Relaxed structures: TiPt3Si4

In TiPt3Si4, one Si atom in 16 (site 1 of 4) was replaced by Ga, Ge or As. All runs used one cell of 32 atoms, in which the atoms and the lattice relaxed.

TiPt3Si4 (Pm), relaxed in r2SCAN:
{"group": "Pm", "cell": {"a": 5.543, "b": 3.563, "c": 6.193, "beta": 90.27}, "sites": [["Pt", "1a", 0.9977, 0, 0.7881], ["Pt", "1b", 0.499, 0.5, 0.3232], ["Pt", "1b", 0.9937, 0.5, 0.1948], ["Si", "1a", 0.1782, 0, 0.4131], ["Si", "1a", 0.6655, 0, 0.0752], ["Si", "1b", 0.3246, 0.5, 0.9387], ["Si", "1b", 0.8355, 0.5, 0.572], ["Ti", "1a", 0.5058, 0, 0.6949]]}

Ga substituting for Si (site 1 of 4) in TiPt3Si4 (Pm), 1 in 16, relaxed in r2SCAN:
32
Lattice="-5.5305 0 -6.1785 5.5707 0 -6.2149 5.5506 -7.1485 -0.0182" pbc="T T T"
Pt 2.804 -5.351 -10.401
Pt 2.781 -1.871 -10.358
Si 1.06 0 -9.868
Si 1.001 -3.568 -9.828
Si 4.668 -5.371 -8.865
Si -0.883 -1.778 -8.846
Ti 2.835 -3.589 -8.08
Ti -2.725 0 -8.105
Ti 2.841 0 -8.106
Pt 0.058 0 -7.563
Pt 0.01 -3.569 -7.512
Pt 5.561 -3.579 -7.531
Si 1.807 -5.37 -6.581
Si 7.376 -5.364 -6.607
Si -3.744 -1.779 -6.563
Si 1.826 -1.784 -6.588
Si -1.833 -3.567 -5.715
Si 3.718 -3.581 -5.734
Ga -1.811 0 -5.694
Si 3.71 0 -5.741
Pt -0.031 -5.373 -4.995
Pt 5.551 -5.333 -4.999
Pt 0 -1.816 -4.981
Pt 5.52 -1.776 -5.013
Pt 2.761 -5.277 -4.161
Pt 2.784 -1.797 -4.205
Si 0.986 0 -3.659
Si 0.981 -3.58 -3.632
Si 4.648 -5.354 -2.677
Si -0.903 -1.795 -2.658
Ti 2.815 -3.56 -1.883
Pt -0.021 0 -1.328

Ga substituting for Si (site 1 of 4) in TiPt3Si4 (Pm), 1 in 16, relaxed in PBE:
32
Lattice="-5.5834 0 -6.216 5.6097 0 -6.2397 5.5966 -7.1722 -0.0119" pbc="T T T"
Pt 2.812 -5.373 -10.45
Pt 2.788 -1.879 -10.403
Si 1 -3.579 -9.869
Si 1.057 0 -9.916
Si 4.686 -5.39 -8.89
Si -0.91 -1.782 -8.878
Ti -2.752 0 -8.161
Ti 2.865 0 -8.156
Ti 2.857 -3.604 -8.127
Pt 0.065 0 -7.59
Pt 0.01 -3.581 -7.536
Pt 5.607 -3.592 -7.548
Si 1.808 -5.387 -6.626
Si 7.432 -5.381 -6.645
Si -3.789 -1.785 -6.615
Si 1.836 -1.791 -6.633
Si 3.738 -3.592 -5.761
Si 3.732 0 -5.771
Si -1.858 -3.58 -5.749
Ga -1.834 0 -5.729
Pt -0.039 -5.389 -5.021
Pt 5.592 -5.342 -5.021
Pt -0.004 -1.83 -5.009
Pt 5.557 -1.784 -5.033
Pt 2.775 -5.293 -4.175
Pt 2.799 -1.799 -4.222
Si 0.989 0 -3.678
Si 0.987 -3.593 -3.641
Si 4.675 -5.37 -2.674
Si -0.922 -1.803 -2.662
Ti 2.844 -3.568 -1.899
Pt -0.014 0 -1.324

Ge substituting for Si (site 1 of 4) in TiPt3Si4 (Pm), 1 in 16, relaxed in r2SCAN:
32
Lattice="-5.5259 0 -6.1874 5.5619 0 -6.22 5.5439 -7.1575 -0.0163" pbc="T T T"
Pt 2.796 -5.369 -10.412
Pt 2.78 -1.843 -10.384
Si 1.045 0 -9.872
Si 1.016 -3.567 -9.84
Si 4.654 -5.377 -8.875
Si -0.89 -1.78 -8.858
Ti 2.838 -3.589 -8.096
Ti -2.726 0 -8.1
Ti 2.829 0 -8.105
Pt 0.058 0 -7.573
Pt 0.011 -3.57 -7.522
Pt 5.555 -3.587 -7.538
Si 7.366 -5.365 -6.608
Si 1.779 -5.346 -6.607
Si 1.822 -1.792 -6.592
Si -1.834 -3.578 -5.723
Si 3.71 -3.58 -5.74
Ge -1.823 0 -5.735
Si 3.705 0 -5.749
Pt -0.029 -5.376 -4.993
Pt 5.54 -5.334 -4.988
Pt -0.004 -1.824 -4.972
Pt 5.515 -1.781 -5.01
Pt 2.762 -5.314 -4.18
Pt 2.778 -1.789 -4.208
Si 0.994 0 -3.653
Si 0.998 -3.591 -3.636
Si 4.636 -5.362 -2.662
Si -0.908 -1.796 -2.646
Ti 2.82 -3.568 -1.893
Pt -0.014 0 -1.321
Si 1.761 -1.812 -0.404

Ge substituting for Si (site 1 of 4) in TiPt3Si4 (Pm), 1 in 16, relaxed in PBE:
32
Lattice="-5.5799 0 -6.2257 5.6005 0 -6.2444 5.5902 -7.1774 -0.0093" pbc="T T T"
Pt 2.804 -5.381 -10.461
Pt 2.788 -1.855 -10.429
Si 1.009 -3.576 -9.883
Si 1.045 0 -9.918
Si 4.673 -5.395 -8.9
Si -0.917 -1.782 -8.891
Ti -2.755 0 -8.158
Ti 2.85 0 -8.154
Ti 2.858 -3.603 -8.143
Pt 5.6 -3.598 -7.555
Pt 0.064 0 -7.597
Pt 0.01 -3.579 -7.545
Si 1.782 -5.362 -6.653
Si 7.422 -5.379 -6.645
Si 1.831 -1.798 -6.636
Si -1.86 -3.588 -5.76
Si 3.73 -3.589 -5.769
Ge -1.853 0 -5.77
Si 3.724 0 -5.777
Pt -0.036 -5.392 -5.02
Pt 5.581 -5.348 -5.011
Pt -0.009 -1.829 -5.002
Pt 5.554 -1.785 -5.03
Pt 2.778 -5.322 -4.194
Pt 2.794 -1.796 -4.226
Si 0.997 0 -3.669
Si 0.999 -3.601 -3.648
Si 4.664 -5.375 -2.658
Si -0.926 -1.802 -2.649
Ti 2.848 -3.575 -1.908
Pt -0.008 0 -1.314
Si 1.772 -1.816 -0.418

As substituting for Si (site 1 of 4) in TiPt3Si4 (Pm), 1 in 16, relaxed in r2SCAN:
32
Lattice="-5.5257 0 -6.1912 5.5593 0 -6.2215 5.5425 -7.1773 -0.0152" pbc="T T T"
Pt 2.799 -5.404 -10.417
Pt 2.766 -1.836 -10.388
Si 1.042 0 -9.884
Si 1.035 -3.577 -9.837
Si 4.647 -5.392 -8.881
Si -0.896 -1.785 -8.866
Ti 2.847 -3.598 -8.108
Ti -2.724 0 -8.089
Ti 2.823 0 -8.094
Pt 0.075 0 -7.599
Pt 0.014 -3.573 -7.526
Pt 5.556 -3.604 -7.541
Si 7.362 -5.373 -6.607
Si 1.749 -5.33 -6.634
Si 1.819 -1.805 -6.592
As -1.826 0 -5.771
Si -1.838 -3.593 -5.722
Si 3.704 -3.584 -5.737
Si 3.708 0 -5.747
Pt -0.024 -5.387 -4.988
Pt 5.533 -5.307 -4.97
Pt -0.009 -1.871 -4.955
Pt 5.519 -1.79 -5.003
Pt 2.75 -5.342 -4.182
Pt 2.782 -1.774 -4.211
Si 0.993 0 -3.659
Si 1.018 -3.601 -3.631
Si 4.626 -5.376 -2.647
Si -0.917 -1.801 -2.632
Ti 2.831 -3.58 -1.902
Pt -0.011 0 -1.316
Si 1.733 -1.847 -0.428

As substituting for Si (site 1 of 4) in TiPt3Si4 (Pm), 1 in 16, relaxed in PBE:
32
Lattice="-5.5819 0 -6.2261 5.5998 0 -6.2424 5.5908 -7.1947 -0.0082" pbc="T T T"
Pt 2.809 -5.414 -10.46
Pt 2.776 -1.85 -10.43
Si 1.026 -3.589 -9.876
Si 1.042 0 -9.919
Si 4.67 -5.41 -8.9
Si -0.921 -1.784 -8.891
Ti 2.868 -3.609 -8.151
Ti -2.757 0 -8.144
Ti 2.846 0 -8.14
Pt 5.602 -3.614 -7.554
Pt 0.078 0 -7.609
Pt 0.011 -3.581 -7.546
Si 1.754 -5.347 -6.677
Si 7.422 -5.385 -6.639
Si 1.831 -1.81 -6.63
Si -1.864 -3.603 -5.756
Si 3.727 -3.592 -5.764
As -1.868 0 -5.8
Si 3.731 0 -5.772
Pt -0.03 -5.401 -5.012
Pt 5.576 -5.326 -4.994
Pt -0.014 -1.869 -4.986
Pt 5.561 -1.794 -5.02
Pt 2.767 -5.344 -4.196
Pt 2.8 -1.781 -4.226
Si 0.995 0 -3.673
Si 1.017 -3.606 -3.642
Si 4.656 -5.389 -2.645
Si -0.935 -1.806 -2.636
Ti 2.859 -3.586 -1.917
Pt -0.005 0 -1.307
Si 1.745 -1.848 -0.442
